Relaxed structures: LaCoNiAs2

In LaCoNiAs2, every La atom was replaced by Y, Ce or Lu. Each began in the structure of LaCoNiAs2, and the atoms and the lattice relaxed within its symmetry.

LaCoNiAs2 (P4/nmm), relaxed in PBEsol (VASP):
{"group": "P4/nmm", "origin": 2, "cell": {"a": 4.169, "c": 9.381}, "sites": [["As", "2b", 0.25, 0.75, 0.5], ["As", "2c", 0.25, 0.25, 0.1339], ["Co", "2c", 0.25, 0.25, 0.3864], ["La", "2c", 0.25, 0.25, 0.7507], ["Ni", "2a", 0.25, 0.75, 0]]}

LaCoNiAs2 (P4/nmm), relaxed in SOGGA (VASP):
{"group": "P4/nmm", "origin": 2, "cell": {"a": 4.148, "c": 9.357}, "sites": [["As", "2b", 0.25, 0.75, 0.5], ["As", "2c", 0.25, 0.25, 0.1339], ["Co", "2c", 0.25, 0.25, 0.386], ["La", "2c", 0.25, 0.25, 0.7503], ["Ni", "2a", 0.25, 0.75, 0]]}

YCoNiAs2 (P4/nmm), relaxed in PBEsol (VASP):
{"group": "P4/nmm", "origin": 2, "cell": {"a": 4.058, "c": 9.287}, "sites": [["As", "2b", 0.25, 0.75, 0.5], ["As", "2c", 0.25, 0.25, 0.137], ["Co", "2c", 0.25, 0.25, 0.3837], ["Ni", "2a", 0.25, 0.75, 0], ["Y", "2c", 0.25, 0.25, 0.7494]]}

YCoNiAs2 (P4/nmm), relaxed in SOGGA (VASP):
{"group": "P4/nmm", "origin": 2, "cell": {"a": 4.04, "c": 9.269}, "sites": [["As", "2b", 0.25, 0.75, 0.5], ["As", "2c", 0.25, 0.25, 0.137], ["Co", "2c", 0.25, 0.25, 0.3835], ["Ni", "2a", 0.25, 0.75, 0], ["Y", "2c", 0.25, 0.25, 0.7491]]}

CeCoNiAs2 (P4/nmm), relaxed in SOGGA (VASP):
{"group": "P4/nmm", "origin": 2, "cell": {"a": 4.104, "c": 9.144}, "sites": [["As", "2b", 0.25, 0.75, 0.5], ["As", "2c", 0.25, 0.25, 0.1336], ["Ce", "2c", 0.25, 0.25, 0.7504], ["Co", "2c", 0.25, 0.25, 0.3849], ["Ni", "2a", 0.25, 0.75, 0]]}

LuCoNiAs2 (P4/nmm), relaxed in PBEsol (VASP):
{"group": "P4/nmm", "origin": 2, "cell": {"a": 4.014, "c": 9.287}, "sites": [["As", "2b", 0.25, 0.75, 0.5], ["As", "2c", 0.25, 0.25, 0.138], ["Co", "2c", 0.25, 0.25, 0.3816], ["Lu", "2c", 0.25, 0.25, 0.7504], ["Ni", "2a", 0.25, 0.75, 0]]}

LuCoNiAs2 (P4/nmm), relaxed in SOGGA (VASP):
{"group": "P4/nmm", "origin": 2, "cell": {"a": 3.997, "c": 9.267}, "sites": [["As", "2b", 0.25, 0.75, 0.5], ["As", "2c", 0.25, 0.25, 0.138], ["Co", "2c", 0.25, 0.25, 0.3815], ["Lu", "2c", 0.25, 0.25, 0.75], ["Ni", "2a", 0.25, 0.75, 0]]}

LuCoNiAs2 (P4/nmm), held on the lattice of LaCoNiAs2, relaxed in r2SCAN (VASP):
{"group": "P4/nmm", "origin": 2, "cell": {"a": 4.218, "c": 9.416}, "sites": [["As", "2b", 0.25, 0.75, 0.5], ["As", "2c", 0.25, 0.25, 0.139], ["Co", "2c", 0.25, 0.25, 0.3889], ["Lu", "2c", 0.25, 0.25, 0.7487], ["Ni", "2a", 0.25, 0.75, 0]]}

LuCoNiAs2 (P4/nmm), held on the lattice of LaCoNiAs2, relaxed in PBEsol (VASP):
{"group": "P4/nmm", "origin": 2, "cell": {"a": 4.169, "c": 9.382}, "sites": [["As", "2b", 0.25, 0.75, 0.5], ["As", "2c", 0.25, 0.25, 0.1376], ["Co", "2c", 0.25, 0.25, 0.3851], ["Lu", "2c", 0.25, 0.25, 0.7493], ["Ni", "2a", 0.25, 0.75, 0]]}

LuCoNiAs2 (P4/nmm), held on the lattice of LaCoNiAs2, relaxed in SOGGA (VASP):
{"group": "P4/nmm", "origin": 2, "cell": {"a": 4.148, "c": 9.356}, "sites": [["As", "2b", 0.25, 0.75, 0.5], ["As", "2c", 0.25, 0.25, 0.1376], ["Co", "2c", 0.25, 0.25, 0.385], ["Lu", "2c", 0.25, 0.25, 0.7489], ["Ni", "2a", 0.25, 0.75, 0]]}
